Relaxed structures from a DFT study of interstitial Mg in Si3N4 (P31c)

They can include metastable forms and reference structures, such as a clean host or a free molecule. Learned potentials proposed many of the starting structures, and made any amorphous part.

A periodic cell (MgN96Si72, charge +1, atomic moments summing to 0.4 μB), relaxed in r2SCAN:
169
Lattice="0 13.4278 0 11.6288 6.7139 0 -3.8763 6.7139 -11.2395" pbc="T T T"
Si -1.346 16.868 -11.222
Si 7.532 19.585 -11.231
Si 5.44 23.966 -11.222
N -2.667 8.845 -11.024
N 1.243 11.305 -11.021
N -2.451 13.396 -11.02
N 5.298 13.401 -11.024
N 1.208 15.557 -11.023
N -2.631 18.021 -11.017
N 5.124 18.026 -11.024
N 1.422 20.115 -11.028
N 5.083 22.276 -11.021
N 2.716 9.327 -9.713
N -1.687 11.108 -9.702
N 2.847 13.118 -9.708
N -1.157 16.044 -9.698
N 6.586 16.042 -9.713
N 2.186 17.823 -9.71
N -1.028 19.832 -9.727
N 6.725 19.83 -9.703
N 6.062 24.54 -9.701
Si 1.319 12.303 -9.605
Si -1.627 12.845 -9.595
Si 6.12 12.847 -9.597
N 0.001 13.422 -9.59
N 7.751 13.426 -9.592
Si 0.316 15.125 -9.598
Si 8.057 15.127 -9.607
Si -2.559 19.019 -9.595
Si 5.192 19.015 -9.597
Si 2.246 19.556 -9.605
N 3.876 20.138 -9.596
Si 4.191 21.837 -9.597
N 0 8.941 -8.713
N 3.871 15.663 -8.747
N 7.756 22.375 -8.746
Si -0.229 7.241 -8.444
Si 1.58 9.596 -8.438
Si -1.358 9.975 -8.438
Si 3.651 13.977 -8.434
Si -2.305 16.317 -8.426
Si 5.442 16.314 -8.437
Si 2.523 16.7 -8.432
Si 7.535 20.691 -8.433
Si 6.408 23.411 -8.43
N -2.648 8.836 -8.215
N 1.213 11.286 -8.214
N -2.45 13.444 -8.209
N 5.292 13.445 -8.214
N 1.244 15.54 -8.214
N -2.675 18.001 -8.215
N 5.084 18.001 -8.213
N 1.421 20.161 -8.219
N 5.125 22.255 -8.216
N -1.097 6.933 -6.961
N 2.228 9.022 -6.907
N -1.149 10.788 -6.873
N 6.598 10.801 -6.897
N 2.843 13.732 -6.897
N -1.69 15.742 -6.891
N 6.055 15.74 -6.901
N 2.713 17.518 -6.9
N 6.729 20.461 -6.897
Si 2.268 7.27 -6.804
Si 0.325 11.748 -6.809
Si 8.068 11.723 -6.788
N 0.003 13.431 -6.779
N 7.732 13.423 -6.781
Si -1.632 14.011 -6.787
Si 6.109 14.007 -6.791
Si 9.045 14.53 -6.818
Si 1.319 14.562 -6.786
Si 4.184 18.433 -6.791
N 3.893 20.137 -6.793
Si 5.195 21.269 -6.792
N 7.708 17.915 -5.952
N 3.894 11.209 -5.941
N -0.003 17.925 -5.917
Si -0.216 6.205 -5.629
Si 2.591 10.153 -5.633
Si 5.463 10.54 -5.619
Si 3.666 12.895 -5.624
Si -1.345 16.878 -5.618
Si 6.368 16.863 -5.624
Si 1.567 17.264 -5.618
Si 9.253 17.29 -5.638
Si 7.517 19.606 -5.62
N 1.471 6.641 -5.419
N 5.068 8.857 -5.406
N 1.21 11.234 -5.389
N 8.996 11.314 -5.4
N 5.299 13.419 -5.395
N 1.204 15.57 -5.403
N 8.998 15.568 -5.41
N 5.102 18.021 -5.396
N 9.176 20.095 -5.409
Mg -0.05 9.155 -5.263
N -1.16 2.612 -4.091
N -1.029 6.416 -4.08
N 2.71 9.33 -4.086
N 6.069 11.113 -4.087
N 2.844 13.108 -4.099
N 6.598 16.049 -4.095
N 2.19 17.812 -4.077
N 9.95 17.805 -4.103
N 6.723 19.835 -4.087
Si 2.262 6.111 -3.975
N 3.883 6.709 -3.967
Si 4.196 8.405 -3.974
Si 1.319 12.296 -3.971
Si 9.069 12.301 -3.977
Si 6.125 12.848 -3.977
N 0.004 13.415 -3.982
N 7.756 13.43 -3.977
Si 0.314 15.127 -3.98
Si 8.066 15.127 -3.981
Si 5.194 19.013 -3.974
Si 10.002 19.562 -3.98
N 7.754 8.947 -3.127
N -0.002 8.971 -3.135
N 3.879 15.656 -3.125
Si -0.218 7.239 -2.793
Si 7.531 7.262 -2.81
Si 1.606 9.617 -2.77
Si 9.325 9.602 -2.815
Si 6.405 9.984 -2.809
Si 3.654 13.969 -2.815
Si 5.449 16.311 -2.812
Si 2.527 16.688 -2.806
Si 10.24 16.72 -2.766
N 1.43 6.742 -2.598
N 5.122 8.827 -2.592
N 1.21 11.29 -2.582
N 8.96 11.289 -2.592
N 5.298 13.443 -2.594
N 1.246 15.532 -2.595
N 8.993 15.542 -2.588
N 5.088 17.999 -2.591
N 9.176 20.152 -2.596
N 2.718 4.087 -1.275
N 6.727 7.015 -1.279
N 2.185 9.02 -1.259
N 9.938 9.025 -1.282
N 6.593 10.803 -1.277
N 2.847 13.725 -1.287
N 10.609 13.745 -1.269
N 6.067 15.736 -1.282
N 10.468 17.527 -1.26
Si 4.191 5.004 -1.168
N 3.88 6.707 -1.162
Si 2.252 7.281 -1.162
Si 9.996 7.292 -1.167
Si 5.196 7.831 -1.167
Si 0.316 11.733 -1.154
Si 8.065 11.72 -1.167
N -0.002 13.427 -1.164
N 7.753 13.422 -1.166
Si 6.123 14.002 -1.171
Si 1.318 14.545 -1.17
Si 9.063 14.545 -1.16
N 0.001 4.473 -0.312
N 3.877 11.183 -0.317
N 7.75 17.899 -0.312
Si 1.573 3.818 -0.001
Si 7.531 6.16 0
Si 10.276 10.151 -0.005
Si 5.449 10.531 -0.002
Si 3.657 12.871 -0.014
Si 6.399 16.862 -0.006

A periodic cell (MgN96Si72, charge +2), relaxed in r2SCAN:
169
Lattice="0 13.4278 0 11.6288 6.7139 0 -3.8763 6.7139 -11.2395" pbc="T T T"
Si -1.374 16.854 -11.233
Si 1.595 17.241 -11.233
Si -0.223 19.614 -11.237
N -2.669 8.852 -11.024
N 1.248 11.316 -11.026
N -2.456 13.406 -11.025
N 5.297 13.404 -11.027
N 1.203 15.571 -11.018
N -2.624 18.027 -11.018
N 5.124 18.027 -11.024
N 1.419 20.111 -11.021
N 5.081 22.281 -11.026
N 2.715 9.333 -9.712
N -1.688 11.112 -9.711
N 2.847 13.126 -9.713
N 6.59 16.048 -9.71
N -1.143 16.075 -9.706
N 2.153 17.83 -9.706
N -1.012 19.805 -9.708
N 6.726 19.84 -9.71
N 6.065 24.542 -9.713
Si 1.317 12.307 -9.601
Si -1.632 12.844 -9.598
Si 6.122 12.848 -9.601
N -0.003 13.428 -9.598
N 7.753 13.43 -9.598
Si 0.315 15.125 -9.589
Si 8.062 15.133 -9.598
Si -2.565 19.021 -9.59
Si 5.197 19.022 -9.598
Si 2.248 19.567 -9.591
N 3.876 20.141 -9.598
Si 4.188 21.844 -9.601
N 0 8.948 -8.746
N 3.871 15.668 -8.746
N 7.756 22.383 -8.746
Si -0.22 7.262 -8.426
Si 1.57 9.603 -8.435
Si -1.352 9.985 -8.435
Si 3.654 13.981 -8.435
Si -2.305 16.321 -8.424
Si 5.445 16.321 -8.434
Si 2.522 16.701 -8.424
Si 7.534 20.694 -8.434
Si 6.403 23.416 -8.435
N -2.63 8.826 -8.217
N 1.21 11.292 -8.214
N 5.296 13.449 -8.215
N -2.453 13.453 -8.217
N 1.246 15.54 -8.21
N -2.671 18.007 -8.21
N 5.081 18.007 -8.217
N 1.424 20.167 -8.211
N 5.121 22.259 -8.215
N -1.03 7.016 -6.9
N 2.186 9.026 -6.89
N -1.163 10.806 -6.902
N 6.595 10.809 -6.891
N 2.847 13.736 -6.891
N -1.685 15.743 -6.898
N 6.062 15.746 -6.902
N 2.713 17.526 -6.898
N 6.728 20.447 -6.901
Si 2.248 7.29 -6.789
Si 0.303 11.727 -6.801
Si 8.068 11.731 -6.789
N -0.001 13.427 -6.783
N 7.751 13.429 -6.784
Si -1.631 14.008 -6.793
Si 6.127 14.016 -6.801
Si 1.312 14.55 -6.788
Si 9.069 14.55 -6.793
Si 4.188 18.44 -6.793
N 3.877 20.142 -6.783
Si 5.197 21.255 -6.802
N 3.876 11.191 -5.954
N 0 17.904 -5.932
N 7.751 17.904 -5.927
Si -0.22 6.164 -5.625
Si 2.519 10.169 -5.646
Si 5.44 10.528 -5.644
Si 3.668 12.878 -5.643
Si -1.352 16.87 -5.624
Si 6.399 16.87 -5.625
Si 9.323 17.25 -5.626
Si 1.571 17.25 -5.624
Si 7.533 19.592 -5.625
N 1.421 6.706 -5.398
N 5.091 8.846 -5.408
N 1.238 11.311 -5.407
N 8.987 11.306 -5.398
N 5.3 13.413 -5.408
N 1.22 15.558 -5.398
N 8.961 15.561 -5.405
N 5.118 18.028 -5.406
N 9.176 20.124 -5.406
N -1.152 2.619 -4.091
N -1.032 6.4 -4.091
N 6.588 16.041 -4.092
N 2.183 17.835 -4.09
N 9.947 17.829 -4.093
N 6.719 19.844 -4.093
Si 2.24 6.137 -3.981
N 3.874 6.722 -3.972
Si 4.216 8.399 -3.993
N 2.789 9.451 -4.027
N 5.931 11.12 -4.03
Si 1.292 12.292 -3.99
Si 9.069 12.3 -3.981
Si 6.121 12.879 -3.989
N 2.909 13.007 -4.031
N 0.007 13.426 -3.972
N 7.747 13.422 -3.973
Si 0.318 15.133 -3.98
Si 8.064 15.131 -3.987
Si 5.194 19.018 -3.986
Si 9.997 19.561 -3.987
N -0.031 8.942 -3.15
N 7.772 8.933 -3.149
N 3.88 15.691 -3.146
Si -0.238 7.25 -2.812
Si 7.547 7.242 -2.819
Si 1.513 9.556 -2.808
Si 9.343 9.598 -2.812
Si 6.47 9.969 -2.807
Si 3.644 14.04 -2.806
Si 5.458 16.34 -2.818
Si 2.521 16.719 -2.812
Si 10.248 16.7 -2.818
Mg 3.866 11.121 -2.668
N 1.422 6.76 -2.603
N 5.083 8.916 -2.568
N 1.289 11.28 -2.571
N 8.94 11.28 -2.602
N 5.255 13.394 -2.572
N 1.262 15.533 -2.601
N 8.982 15.541 -2.593
N 5.089 18.018 -2.593
N 9.183 20.152 -2.593
N 2.717 4.103 -1.282
N 6.722 7.036 -1.292
N 2.186 9.026 -1.287
N 9.945 9.024 -1.281
N 6.598 10.808 -1.282
N 2.846 13.738 -1.283
N 10.593 13.731 -1.281
N 6.052 15.736 -1.288
N 10.482 17.516 -1.29
Si 4.192 5.017 -1.168
N 3.88 6.724 -1.172
Si 2.245 7.281 -1.166
Si 10.001 7.289 -1.167
Si 5.192 7.843 -1.158
Si 0.318 11.724 -1.159
Si 8.078 11.733 -1.165
N 0.005 13.42 -1.171
N 7.744 13.428 -1.17
Si 6.119 14.008 -1.159
Si 1.306 14.558 -1.166
Si 9.063 14.552 -1.167
N 3.875 11.187 -0.47
N 0 4.477 -0.321
N 7.752 17.906 -0.323
Si 1.572 3.827 -0.002
Si 7.528 6.166 -0.006
Si 10.281 10.153 -0.002
Si 11.404 12.876 -0.002
Si 6.401 16.868 -0.005
Si 9.326 17.254 -0.006

A periodic cell (MgN48Si36), relaxed in r2SCAN:
85
Lattice="3.8763 -6.7139 5.6197 -7.7525 0 5.6197 -3.8763 -6.7139 -5.6197" pbc="T T T"
N -3.867 -6.724 -3.965
N -2.661 -8.862 -2.572
N -6.328 -6.716 -2.567
N -2.616 -4.599 -2.585
N -9.023 -6.668 -1.46
N -1.701 -11.124 -1.271
N -5.013 -9.349 -1.256
N -1.138 -2.642 -1.252
Si -3.555 -8.424 -1.152
N -3.821 -6.719 -1.18
N -0.979 -6.377 -1.246
Si -2.535 -5.596 -1.162
N -5.516 -4.424 -1.246
Si -5.476 -6.191 -1.135
Si -1.37 -10.005 0.005
Si -6.194 -9.483 0.032
Si -0.202 -7.263 0.016
Si -7.908 -6.968 -0.009
Si -5.133 -3.281 0.007
Si -2.274 -2.899 0.025
N -2.627 -8.843 0.242
N -6.082 -7.027 0.206
N -2.665 -4.582 0.227
Mg -7.757 -4.387 0.264
N -1.14 -10.825 1.537
N -0.996 -7.045 1.547
N -5.018 -4.115 1.545
Si 0.339 -11.751 1.645
N -5.515 -9.087 1.619
N -8.775 -7.04 1.594
N -1.684 -2.318 1.551
Si -2.518 -7.862 1.665
Si -10.29 -7.847 1.658
Si -5.414 -7.37 1.7
N -3.806 -6.735 1.717
Si -3.531 -5.038 1.663
Si -1.624 -0.583 1.661
N -7.733 -4.483 2.469
N 0.005 -4.483 2.497
N -3.867 -11.253 2.587
Si -4.127 -12.958 2.835
Si -2.283 -10.586 2.831
Si -5.223 -10.222 2.845
Si -7.945 -6.208 2.83
Si -0.215 -6.162 2.814
Si 1.575 -3.823 2.807
Si -1.336 -3.437 2.838
Si -6.142 -3.826 2.851
Si -9.102 -3.438 2.853
N -6.553 -11.298 3.043
N -2.633 -8.887 3.049
N -6.281 -6.689 3.041
N 1.419 -6.712 3.036
N -2.616 -4.594 3.039
N -6.578 -2.169 3.025
N -1.022 -6.405 4.348
Si -6.49 -12.368 4.398
N -4.975 -9.421 4.417
N -5.541 -4.389 4.372
Si -3.524 -8.413 4.455
N -3.846 -6.721 4.491
Si -5.477 -6.123 4.478
Si 2.218 -6.14 4.467
Si -2.543 -5.558 4.478
Si -7.419 -1.7 4.477
N -7.77 -8.958 5.302
N 0.039 -8.941 5.297
N -3.882 -2.12 5.352
Si -6.227 -9.597 5.63
Si -0.201 -7.256 5.613
Si -5.181 -3.203 5.636
N -6.487 -11.32 5.828
N -6.301 -6.768 5.844
N -2.682 -4.521 5.835
N -2.647 -8.932 5.868
N 1.418 -6.723 5.864
N -6.529 -2.13 5.866
N -1.025 -7.051 7.114
N -5.549 -9.052 7.159
Si -3.565 -4.992 7.248
N -5.038 -4.09 7.152
Si -2.546 -7.851 7.29
Si -5.486 -7.299 7.28
N -3.857 -6.718 7.272
N -3.939 -6.732 10.096

A periodic cell (MgN48Si36, charge +1, atomic moments summing to 0.4 μB), relaxed in r2SCAN:
85
Lattice="3.8763 -6.7139 5.6197 -7.7525 0 5.6197 -3.8763 -6.7139 -5.6197" pbc="T T T"
N -3.85 -6.731 -3.948
N -2.645 -8.874 -2.576
N -6.304 -6.696 -2.583
N -2.619 -4.607 -2.579
N -1.64 -11.135 -1.268
N -8.752 -6.383 -1.254
N -1.017 -6.421 -1.272
N -1.147 -2.635 -1.261
N -5.002 -9.38 -1.234
Si -3.534 -8.41 -1.173
Si -2.539 -5.59 -1.152
N -5.551 -4.411 -1.244
N -3.853 -6.725 -1.144
Si -5.486 -6.147 -1.149
Si -1.269 -9.999 -0.001
Si -6.236 -9.577 -0.007
Si -7.969 -7.261 0.017
Si -0.194 -7.258 -0.001
Si -5.202 -3.267 0.031
Si -2.296 -2.882 0.019
N -2.657 -8.932 0.247
N -6.311 -6.775 0.225
N -2.66 -4.578 0.229
Mg -3.913 -10.986 0.374
N -1.151 -10.822 1.545
N -5.532 -9.063 1.527
N -8.767 -7.036 1.545
N -1.018 -7.05 1.518
N -5.026 -4.112 1.548
Si -3.554 -5.024 1.647
N -1.666 -2.342 1.566
Si 0.333 -11.748 1.662
Si -10.295 -7.855 1.655
Si -2.543 -7.859 1.66
Si -5.485 -7.306 1.657
N -3.856 -6.737 1.652
Si -1.593 -0.615 1.659
N -3.86 -11.183 2.486
N -7.743 -4.49 2.501
N 0.017 -4.511 2.545
Si -4.077 -12.911 2.838
Si -7.961 -6.174 2.816
Si -0.219 -6.211 2.813
Si 1.597 -3.851 2.817
Si -6.174 -3.836 2.818
Si -9.088 -3.451 2.828
Si -1.338 -3.475 2.819
Si -2.253 -10.533 2.861
Si -5.243 -10.144 2.867
N -6.494 -11.318 3.04
N -2.662 -8.866 3.046
N -6.321 -6.718 3.036
N 1.435 -6.71 3.042
N -2.629 -4.611 3.038
N -6.533 -2.151 3.046
N -1.094 -6.524 4.286
N -5.561 -4.415 4.35
N -5.013 -9.344 4.374
Si -2.57 -5.626 4.435
Si -6.424 -12.311 4.467
Si -3.539 -8.418 4.481
N -3.884 -6.728 4.471
Si 2.285 -6.173 4.455
Si -5.505 -6.146 4.463
Si -7.431 -1.721 4.468
N -7.72 -8.944 5.304
N 0.012 -8.938 5.341
N -3.904 -2.237 5.297
Si -0.199 -7.222 5.628
Si -5.245 -3.291 5.625
Si -6.157 -9.609 5.65
N -6.547 -11.293 5.849
N 1.496 -6.809 5.836
N -2.608 -4.585 5.842
N -2.621 -8.841 5.863
N -6.315 -6.735 5.856
N -6.511 -2.135 5.859
N -5.548 -9.035 7.172
N -1.015 -7.022 7.179
N -5.012 -4.102 7.156
Si -2.546 -7.849 7.284
Si -5.488 -7.301 7.275
N -3.857 -6.719 7.276
Si -3.543 -5.024 7.268
N -3.841 -6.731 10.08

A periodic cell (MgN48Si36, charge +2), relaxed in HSE06:
85
Lattice="3.8763 -6.7139 5.6197 -7.7525 0 5.6197 -3.8763 -6.7139 -5.6197" pbc="T T T"
N -3.872 -6.716 -3.976
N -2.592 -8.867 -2.575
N -6.324 -6.7 -2.594
N -2.605 -4.621 -2.603
N -1.689 -11.119 -1.284
N -5.022 -9.343 -1.279
N -8.785 -6.393 -1.278
N -1.033 -6.411 -1.285
N -5.552 -4.403 -1.283
N -1.168 -2.609 -1.283
Si -3.556 -8.418 -1.166
N -3.871 -6.724 -1.17
Si -5.498 -6.135 -1.178
Si -2.569 -5.589 -1.165
Si -1.37 -10.001 0
Si -6.19 -9.612 -0.027
Si -7.966 -7.27 -0.028
Si -0.226 -7.246 0
Si -5.225 -3.278 0.001
Si -2.307 -2.888 0.001
N -2.63 -8.835 0.218
N -6.331 -6.737 0.206
N -2.672 -4.579 0.216
N -1.134 -10.781 1.528
N -1.018 -7.061 1.529
N -5.046 -4.11 1.531
N -1.675 -2.317 1.531
Si 0.32 -11.726 1.645
N -5.699 -9.027 1.587
Si -10.339 -7.854 1.627
Si -2.564 -7.846 1.644
Si -5.51 -7.267 1.627
N -8.72 -7.139 1.587
N -3.883 -6.722 1.643
Si -3.569 -5.012 1.637
Si -1.633 -0.587 1.637
N -3.853 -11.209 2.476
N -0.03 -4.492 2.475
N -7.754 -4.448 2.475
Si -4.086 -12.895 2.804
Si -2.286 -10.543 2.812
Si -5.16 -10.177 2.813
Si -0.236 -6.182 2.812
Si -7.994 -6.096 2.812
Si 1.518 -3.878 2.813
Si -6.177 -3.806 2.803
Si -9.113 -3.424 2.812
Si -1.374 -3.448 2.804
Mg -7.756 -8.956 2.933
N -6.537 -11.242 3.044
N -2.701 -8.866 3.015
N -6.383 -6.755 3.044
N 1.423 -6.662 3.016
N -2.642 -4.607 3.027
N -6.546 -2.128 3.026
N -5.036 -9.333 4.335
N -1.039 -6.423 4.336
N -5.582 -4.413 4.34
N -3.889 -6.719 4.449
Si -2.566 -5.604 4.442
Si -7.448 -1.696 4.441
Si -6.443 -12.299 4.453
Si -3.557 -8.414 4.455
Si -5.515 -6.146 4.453
Si 2.243 -6.146 4.455
N -7.754 -8.954 5.148
N -0.002 -8.954 5.321
N -3.879 -2.241 5.274
Si -6.163 -9.616 5.619
Si -0.228 -7.269 5.62
Si -5.231 -3.266 5.591
N -6.545 -11.29 5.839
N -2.631 -8.83 5.835
N -6.338 -6.739 5.838
N 1.419 -6.74 5.836
N -2.671 -4.58 5.827
N -6.509 -2.115 5.827
N -5.606 -9.021 7.148
N -1.037 -7.008 7.151
Si -3.54 -5.028 7.246
N -4.969 -3.983 7.206
Si -2.557 -7.837 7.256
Si -5.515 -7.29 7.264
N -3.882 -6.71 7.263
N -3.876 -6.706 10.069

A periodic cell (MgN48Si36, charge +1, net moment 1 μB), relaxed in HSE06:
85
Lattice="3.8763 -6.7139 5.6197 -7.7525 0 5.6197 -3.8763 -6.7139 -5.6197" pbc="T T T"
N -3.857 -6.721 -3.962
N -2.657 -8.867 -2.577
N -6.318 -6.703 -2.581
N -2.614 -4.607 -2.583
N -1.68 -11.129 -1.27
N -5.021 -9.348 -1.263
N -8.827 -6.504 -1.31
N -1.008 -6.392 -1.254
N -5.503 -4.42 -1.275
Si -3.552 -8.434 -1.154
N -3.846 -6.731 -1.155
Si -5.472 -6.168 -1.166
Si -2.552 -5.595 -1.153
N -1.137 -2.626 -1.246
Si -1.363 -10.007 0.007
Si -6.163 -9.606 0.018
Si -7.96 -7.269 0.007
Si -0.22 -7.265 0.018
Si -5.147 -3.285 0
Si -2.281 -2.891 0.031
N -2.627 -8.846 0.236
N -6.285 -6.794 0.216
N -2.677 -4.575 0.228
Mg -7.776 -4.302 0.359
N -1.141 -10.82 1.536
N -1.02 -7.03 1.543
N -5.029 -4.111 1.544
Si 0.329 -11.739 1.65
N -5.542 -9.051 1.56
N -8.767 -7.018 1.55
N -1.667 -2.32 1.553
Si -2.545 -7.853 1.653
Si -10.297 -7.849 1.662
Si -5.478 -7.322 1.655
N -3.856 -6.73 1.668
Si -3.545 -5.033 1.661
Si -1.612 -0.586 1.655
N -3.857 -11.217 2.548
N -7.737 -4.471 2.499
N 0.012 -4.491 2.508
Si -4.094 -12.913 2.819
Si -2.278 -10.562 2.819
Si -5.211 -10.18 2.821
Si -7.96 -6.194 2.841
Si -0.212 -6.172 2.818
Si 1.582 -3.84 2.818
Si -1.331 -3.452 2.828
Si -6.132 -3.823 2.859
Si -9.116 -3.431 2.867
N -6.495 -11.327 3.037
N -2.651 -8.873 3.04
N -6.311 -6.692 3.032
N 1.431 -6.71 3.036
N -2.613 -4.611 3.038
N -6.538 -2.153 3.042
N -1.016 -6.425 4.349
Si -6.441 -12.334 4.441
N -5.011 -9.358 4.376
Si -3.535 -8.407 4.446
N -5.55 -4.417 4.373
N -3.855 -6.722 4.474
Si -5.49 -6.153 4.468
Si 2.251 -6.146 4.463
Si -2.537 -5.593 4.466
Si -7.414 -1.705 4.477
N -7.779 -8.952 5.305
N 0.033 -8.944 5.315
N -3.861 -2.25 5.338
Si -6.23 -9.573 5.617
Si -0.198 -7.26 5.625
Si -5.205 -3.281 5.65
N -6.499 -11.292 5.843
N -6.313 -6.782 5.842
N -2.66 -4.583 5.85
N -2.644 -8.912 5.861
N 1.438 -6.742 5.853
N -6.487 -2.123 5.858
N -1.017 -7.04 7.146
N -5.537 -9.06 7.153
N -5.025 -4.121 7.167
Si -2.541 -7.855 7.279
Si -5.489 -7.306 7.277
N -3.859 -6.737 7.274
Si -3.549 -5.029 7.27
N -3.878 -6.727 10.092

A periodic cell (MgN48Si36), relaxed in HSE06:
85
Lattice="3.8763 -6.7139 5.6197 -7.7525 0 5.6197 -3.8763 -6.7139 -5.6197" pbc="T T T"
N -3.845 -6.752 -3.986
N -2.637 -8.878 -2.622
N -6.306 -6.727 -2.616
N -2.614 -4.644 -2.617
N -1.67 -11.183 -1.306
N -5.021 -9.42 -1.295
N -1.028 -6.457 -1.279
N -8.74 -6.395 -1.298
N -5.588 -4.43 -1.322
N -1.154 -2.642 -1.315
Si -3.519 -8.475 -1.164
N -3.863 -6.767 -1.181
Si -5.486 -6.168 -1.189
Si -2.556 -5.637 -1.187
Si -6.261 -9.646 -0.07
Si -5.234 -3.29 -0.052
Si -1.346 -10.005 -0.021
Si -7.961 -7.284 -0.021
Si -0.225 -7.312 0.01
Si -2.298 -2.913 -0.046
Mg -3.965 -11.048 0.095
N -2.768 -9.153 0.166
N -6.317 -6.78 0.185
N -2.691 -4.586 0.166
N -1.139 -10.854 1.507
N -5.589 -9.076 1.476
N -8.77 -7.052 1.503
N -5.065 -4.092 1.477
N -1.67 -2.336 1.484
Si 0.329 -11.769 1.623
Si -10.292 -7.877 1.616
Si -5.478 -7.329 1.609
N -0.926 -7.065 1.567
N -3.892 -6.682 1.62
Si -3.599 -4.984 1.593
Si -1.583 -0.617 1.633
N -3.871 -11.23 2.323
Si -2.445 -7.371 2.34
N -7.753 -4.523 2.483
N 0.035 -4.473 2.452
Si -4.069 -12.927 2.794
Si -2.29 -10.531 2.757
Si -5.247 -10.183 2.767
Si -7.972 -6.212 2.8
Si -0.115 -6.152 2.805
Si -6.186 -3.865 2.776
Si 1.62 -3.845 2.766
Si -9.094 -3.48 2.78
Si -1.355 -3.469 2.758
N -6.489 -11.369 2.971
N -6.334 -6.745 3
N 1.497 -6.726 2.997
N -2.687 -4.517 2.974
N -6.534 -2.179 3.008
N -2.727 -8.908 3.074
Si -2.5 -5.85 4.131
N -5.055 -9.441 4.325
N -5.576 -4.443 4.305
Si -6.416 -12.331 4.414
Si -5.53 -6.176 4.437
Si 2.314 -6.192 4.414
Si -7.421 -1.75 4.428
Si -3.625 -8.49 4.498
N -3.951 -6.793 4.536
N -0.735 -6.129 4.495
N 0.003 -8.962 5.249
N -3.915 -2.255 5.244
N -7.758 -8.986 5.282
Si -6.203 -9.653 5.604
Si -0.15 -7.296 5.63
Si -5.238 -3.319 5.577
N -2.583 -4.644 5.748
N -6.554 -11.334 5.807
N -2.624 -8.855 5.833
N -6.344 -6.773 5.825
N 1.486 -6.756 5.835
N -6.506 -2.16 5.817
N -5.55 -9.071 7.115
N -0.985 -7.081 7.148
N -4.994 -4.136 7.1
Si -5.472 -7.332 7.216
N -3.842 -6.757 7.249
Si -3.507 -5.063 7.162
Si -2.536 -7.874 7.251
N -3.824 -6.764 10.059

A periodic cell (MgN48Si36, charge +2), relaxed in DD-RSH-CAM:
85
Lattice="3.8763 -6.7139 5.6197 -7.7525 0 5.6197 -3.8763 -6.7139 -5.6197" pbc="T T T"
N -3.872 -6.717 -3.981
N -2.602 -8.867 -2.581
N -6.321 -6.691 -2.601
N -2.6 -4.628 -2.611
N -1.688 -11.117 -1.281
N -5.026 -9.343 -1.275
N -8.783 -6.397 -1.274
N -1.032 -6.413 -1.282
N -5.552 -4.4 -1.281
N -1.171 -2.61 -1.28
Si -3.559 -8.417 -1.168
N -3.871 -6.723 -1.175
Si -5.498 -6.133 -1.182
Si -2.569 -5.591 -1.169
Si -1.368 -9.999 0.002
Si -6.193 -9.613 -0.022
Si -7.964 -7.272 -0.022
Si -0.225 -7.249 0.002
Si -5.223 -3.276 0.005
Si -2.309 -2.888 0.005
N -2.623 -8.827 0.211
N -6.327 -6.746 0.2
N -2.681 -4.578 0.209
N -1.138 -10.781 1.53
N -1.017 -7.057 1.531
N -5.049 -4.109 1.534
N -1.675 -2.32 1.535
Si 0.317 -11.727 1.641
N -5.698 -9.029 1.592
Si -10.339 -7.852 1.624
Si -2.563 -7.844 1.639
Si -5.509 -7.268 1.624
N -8.719 -7.137 1.592
N -3.883 -6.722 1.638
Si -3.571 -5.012 1.633
Si -1.633 -0.588 1.633
N -3.854 -11.208 2.491
N -0.028 -4.492 2.491
N -7.754 -4.45 2.49
Si -4.085 -12.893 2.809
Si -2.289 -10.542 2.815
Si -5.161 -10.179 2.819
Si -0.234 -6.18 2.816
Si -7.991 -6.096 2.818
Si 1.516 -3.876 2.819
Si -6.179 -3.807 2.808
Si -9.112 -3.426 2.815
Si -1.372 -3.45 2.808
Mg -7.756 -8.956 2.93
N -6.532 -11.25 3.039
N -2.71 -8.867 3.007
N -6.379 -6.747 3.039
N 1.427 -6.654 3.008
N -2.636 -4.614 3.019
N -6.555 -2.13 3.019
N -5.039 -9.333 4.338
N -1.037 -6.424 4.339
N -5.58 -4.41 4.345
N -3.888 -6.719 4.445
Si -2.565 -5.605 4.439
Si -7.45 -1.697 4.438
Si -6.442 -12.302 4.452
Si -3.558 -8.413 4.45
Si -5.512 -6.143 4.452
Si 2.244 -6.145 4.45
N -7.754 -8.954 5.151
N -0.002 -8.954 5.333
N -3.879 -2.241 5.29
Si -6.166 -9.615 5.622
Si -0.227 -7.271 5.624
Si -5.231 -3.263 5.597
N -6.554 -11.288 5.832
N -2.625 -8.822 5.828
N -6.335 -6.748 5.831
N 1.423 -6.749 5.828
N -2.681 -4.579 5.821
N -6.504 -2.107 5.82
N -5.604 -9.024 7.149
N -1.035 -7.006 7.154
Si -3.542 -5.029 7.243
N -4.972 -3.983 7.211
Si -2.556 -7.835 7.252
Si -5.513 -7.292 7.259
N -3.881 -6.711 7.258
N -3.876 -6.707 10.065
